Relaxed structures: Hf3ZrO8

In Hf3ZrO8, a fraction x of the Hf atoms was replaced by Ti. Every composition used one cell of 12 atoms with 3 of these sites, and the atoms and the lattice relaxed.

Ti3ZrO8 (Amm2), relaxed in PBEsol (GPAW):
{"group": "Amm2", "cell": {"a": 3.692, "b": 6.323, "c": 11.06}, "sites": [["O", "2a", 0, 0, 0.0901], ["O", "2a", 0, 0, 0.3252], ["O", "2a", 0, 0, 0.5844], ["O", "2a", 0, 0, 0.8087], ["O", "4e", 0.5, 0.2219, 0.9278], ["O", "4e", 0.5, 0.2474, 0.1692], ["Ti", "2b", 0.5, 0, 0.0303], ["Ti", "4d", 0, 0.2493, 0.2297], ["Zr", "2b", 0.5, 0, 0.5082]]}
